Relaxed structures: Nb3Ir

The amount of Sb in Nb3Ir was varied, by putting it in place of one Ir atom in cells of 32 and 16 atoms. In each cell the atoms and the lattice relaxed.

Sb substituting for Ir in Nb3Ir (Pm-3n), 12.5% Sb, relaxed in r2SCAN:
{"group": "Im-3", "cell": {"a": 10.33}, "sites": [["Ir", "6b", 0, 0, 0.5], ["Ir", "8c", 0.25, 0.25, 0.25], ["Nb", "24g", 0, 0.2511, 0.3765], ["Nb", "24g", 0, 0.2516, 0.1285], ["Sb", "2a", 0, 0, 0]]}

Sb substituting for Ir in Nb3Ir (Pm-3n), 12.5% Sb, relaxed in PBEsol:
{"group": "Im-3", "cell": {"a": 10.254}, "sites": [["Ir", "6b", 0, 0, 0.5], ["Ir", "8c", 0.25, 0.25, 0.25], ["Nb", "24g", 0, 0.2511, 0.3762], ["Nb", "24g", 0, 0.2523, 0.1282], ["Sb", "2a", 0, 0, 0]]}

Sb substituting for Ir in Nb3Ir (Pm-3n), 12.5% Sb, relaxed in r2SCAN+SOC:
{"group": "Im-3", "cell": {"a": 10.33}, "sites": [["Ir", "6b", 0, 0, 0.5], ["Ir", "8c", 0.25, 0.25, 0.25], ["Nb", "24g", 0, 0.2511, 0.3765], ["Nb", "24g", 0, 0.2517, 0.1284], ["Sb", "2a", 0, 0, 0]]}

Sb substituting for Ir in Nb3Ir (Pm-3n), 12.5% Sb, relaxed in HSE06:
{"group": "Im-3", "cell": {"a": 10.285}, "sites": [["Ir", "6b", 0, 0, 0.5], ["Ir", "8c", 0.25, 0.25, 0.25], ["Nb", "24g", 0, 0.2503, 0.1288], ["Nb", "24g", 0, 0.2512, 0.3769], ["Sb", "2a", 0, 0, 0]]}

Sb substituting for Ir in Nb3Ir (Pm-3n), 12.5% Sb, relaxed in HISS:
{"group": "Im-3", "cell": {"a": 10.268}, "sites": [["Ir", "6b", 0, 0, 0.5], ["Ir", "8c", 0.25, 0.25, 0.25], ["Nb", "24g", 0, 0.2503, 0.1289], ["Nb", "24g", 0, 0.2511, 0.3771], ["Sb", "2a", 0, 0, 0]]}

Sb substituting for Ir in Nb3Ir (Pm-3n), 25% Sb, relaxed in r2SCAN:
{"group": "Fm-3", "cell": {"a": 10.365}, "sites": [["Ir", "4b", 0, 0, 0.5], ["Ir", "8c", 0.25, 0.25, 0.25], ["Nb", "48h", 0, 0.2469, 0.373], ["Sb", "4a", 0, 0, 0]]}

Sb substituting for Ir in Nb3Ir (Pm-3n), 25% Sb, relaxed in PBEsol:
{"group": "Fm-3", "cell": {"a": 10.287}, "sites": [["Ir", "4b", 0, 0, 0.5], ["Ir", "8c", 0.25, 0.25, 0.25], ["Nb", "48h", 0, 0.2465, 0.3729], ["Sb", "4a", 0, 0, 0]]}

Sb substituting for Ir in Nb3Ir (Pm-3n), 25% Sb, relaxed in r2SCAN+SOC:
{"group": "Fm-3", "cell": {"a": 10.366}, "sites": [["Ir", "4b", 0, 0, 0.5], ["Ir", "8c", 0.25, 0.25, 0.25], ["Nb", "48h", 0, 0.2468, 0.3731], ["Sb", "4a", 0, 0, 0]]}

Sb substituting for Ir in Nb3Ir (Pm-3n), 25% Sb, relaxed in HSE06:
{"group": "Fm-3", "cell": {"a": 10.32}, "sites": [["Ir", "4b", 0, 0, 0.5], ["Ir", "8c", 0.25, 0.25, 0.25], ["Nb", "48h", 0, 0.2476, 0.3731], ["Sb", "4a", 0, 0, 0]]}

Sb substituting for Ir in Nb3Ir (Pm-3n), 25% Sb, relaxed in HISS:
{"group": "Fm-3", "cell": {"a": 10.306}, "sites": [["Ir", "4b", 0, 0, 0.5], ["Ir", "8c", 0.25, 0.25, 0.25], ["Nb", "48h", 0, 0.2477, 0.3732], ["Sb", "4a", 0, 0, 0]]}
